Relaxed structures: PbTiO3

Biaxial strain was applied to PbTiO3 in the (001) plane. Positive strain is tensile. The atoms and the rest of the lattice relaxed, so that the only stress is the imposed one.

PbTiO3 (Amm2), -2% biaxial strain in the (001) plane, relaxed in PBE (ABINIT):
{"group": "Amm2", "cell": {"a": 3.83, "b": 5.578, "c": 5.939}, "sites": [["O", "2a", 0, 0, 0.5543], ["O", "4e", 0.5, 0.2499, 0.7944], ["Pb", "2a", 0, 0, 0.9707], ["Ti", "2b", 0.5, 0, 0.4932]]}

PbTiO3 (Amm2), -1% biaxial strain in the (001) plane, relaxed in PBE (ABINIT):
{"group": "Amm2", "cell": {"a": 3.869, "b": 5.635, "c": 5.891}, "sites": [["O", "2a", 0, 0, 0.5528], ["O", "4e", 0.5, 0.25, 0.2953], ["Pb", "2a", 0, 0, 0.9702], ["Ti", "2b", 0.5, 0, 0.4935]]}

PbTiO3 (Amm2), +1% biaxial strain in the (001) plane, relaxed in PBE (ABINIT):
{"group": "Amm2", "cell": {"a": 3.947, "b": 5.749, "c": 5.809}, "sites": [["O", "2a", 0, 0, 0.5505], ["O", "4e", 0.5, 0.2494, 0.297], ["Pb", "2a", 0, 0, 0.9689], ["Ti", "2b", 0.5, 0, 0.4935]]}

PbTiO3 (Amm2), +2% biaxial strain in the (001) plane, relaxed in PBE (ABINIT):
{"group": "Amm2", "cell": {"a": 3.986, "b": 5.805, "c": 5.776}, "sites": [["O", "2a", 0, 0, 0.5497], ["O", "4e", 0.5, 0.2488, 0.298], ["Pb", "2a", 0, 0, 0.968], ["Ti", "2b", 0.5, 0, 0.4933]]}

PbTiO3 (Amm2), +2% biaxial strain in the (001) plane, other dimensions held, relaxed in PBE (ABINIT):
{"group": "Amm2", "cell": {"a": 3.986, "b": 5.805, "c": 5.848}, "sites": [["O", "2a", 0, 0, 0.5515], ["O", "4e", 0.5, 0.2483, 0.2999], ["Pb", "2a", 0, 0, 0.9635], ["Ti", "2b", 0.5, 0, 0.4921]]}
